Computed properties of SnPbSeS (I-4m2)

This crystal was built from SnGeTe2 (P4/mmm; itself made from GeTe by substitution) by replacing Te by Se, then replacing Ge by Pb, then replacing 50% of the Se by S in an ordered pattern.

How was it computed?
PBEsol: plane-wave DFT (VASP), gave the structure
PET-OMAD-S: machine-learned potential, relaxed for itself

Computing times, on virtual CPUs of a shared server
Method | k-points | One run
PBEsol (VASP) | 5×5×5 | 3.4 min on 1 CPU
r2SCAN (VASP) | 5×5×5 | 7.3 min on 2 CPUs
PET-OMAD-S | n/a | under 1 s on 1 CPU
One run is the wall time to compute the 8-atom cell from scratch, at fixed geometry with those k-points, plus any analysis of its bands, orbitals and charges, which differs between methods.

A machine-learned potential finds that this structure, once disturbed, distorts and gains at least 9 meV per atom. The formation energy's elemental references include the S8 molecule.

What does the calculation predict?
Property | PBEsol | PET-OMAD-S
Formation energy (eV/atom) | −0.485 | −0.487
Volume per atom (Å³) | 26.13 | 26.08

It has no band gap in PBEsol.

What is known of its stability?
At 0 K, PET-OMAD-S finds it unstable, with imaginary vibration at the zone centre (down to 79i cm⁻¹).

Where are the atoms?
The crystal is tetragonal (I-4m2). Its primitive cell in fractional coordinates:
a, b, c = 5.936, 5.936, 7.268 Å; α, β, γ = 114.1°, 65.9°, 90°
Pb 0.2561 0.2439 0.4878
Pb 0.7439 0.7561 0.5122
Sn 0.994 0.006 0.012
Sn 0.506 0.494 0.988
S 0.75 0.25 0.5
S 0.5 0 0
Se 0.25 0.75 0.5
Se 0 0.5 0

Sn has 3 S at 2.90 to 2.97 and 3 Se at 2.97 to 3.04 Å; Pb has 3 S at 2.89 to 2.97 and 3 Se at 2.97 to 3.04 Å.